Computed properties of La4RhAg3 (Pmm2)

This crystal was modelled from La4RhCu3 (Pmm2) by replacing Cu by Ag.

How was it computed?
PBEsol: plane-wave DFT (our DFT code), gave the structure
HSE06: hybrid DFT (our DFT code), relaxed for itself
PET-MAD-S 1.6: machine-learned potential, relaxed for itself

Computing times, on virtual CPUs of a shared AMD EPYC server
Method | k-points | One run
PBEsol (our DFT code) | 9×8×4 | 2 min on 1 CPU
r2SCAN (our DFT code) | 9×8×4 | 1.8 min on 1 CPU
HSE06 (our DFT code) | 7×7×3 | 75 s on 6 CPUs
HSEsol (our DFT code) | 7×7×3 | 2.6 min on 6 CPUs
PET-MAD-S 1.6 | n/a | under 1 s on 1 CPU
PBEsol+DMFT (w2dynamics) | 10×8×4 | not given
One run is the wall time to compute the 8-atom cell from scratch, at fixed geometry with those k-points, plus any analysis of its bands, orbitals and charges, which differs between methods. DMFT's k-points and times are for primitive cells, which can have fewer atoms, and one run covers its bands and all the iterations of its loop.

HSE06 tends to make a metal's bands too wide and its moments too large, so a GGA is often nearer to measurement. The density of states is a broadened average over interpolated bands, and can be 20% or more from the value at the Fermi level itself.

Where are the atoms?
Orthorhombic, Pmm2 (No. 25), with a = 3.980 Å, b = 4.797 Å, c = 11.009 Å
Ag 1b (0, 1/2, 0.5745), 1c (1/2, 0, 0.2204), 1d (1/2, 1/2, 0.0694)
Rh 1a (0, 0, 0.7428)
La 1a (0, 0, 0.9838), 1b (0, 1/2, 0.2878), 1c (1/2, 0, 0.5292), 1d (1/2, 1/2, 0.7877)

What is known of its stability?
At 0 K, PBEsol finds almost no stiffness against one strain.

What does the calculation predict?
Property | Method and value
Formation energy (eV/atom) | PBEsol gives −0.342, HSE06 gives −0.430, PET-MAD-S 1.6 gives −0.403
Volume per atom (Å³) | PBEsol gives 26.27, HSE06 gives 27.93, PET-MAD-S 1.6 gives 27.32
Bulk modulus (GPa) | PET-MAD-S 1.6 gives 50
Density of states at E_F (states/eV per atom) | PBEsol gives 0.92, HSE06 gives 0.64
Highest phonon at Γ (cm⁻¹) | PBEsol gives 138, HSE06 gives 139, PET-MAD-S 1.6 gives 132

It has no band gap in PBEsol, and the states at the Fermi level are mainly La d. It has none in HSE06 or HSEsol either. PBEsol in the program GPAW has no result, as it didn't converge within the allowed steps. Dynamical mean-field theory (PBEsol+DMFT in w2dynamics; U = 4.5 eV and J = 0.67 eV on Rh d; no 4f states) describes the paramagnet at 600 K. Such results depend on U and J. The paramagnet is a Fermi liquid. It has a mass enhancement of 1.0 and no large unscreened d moment.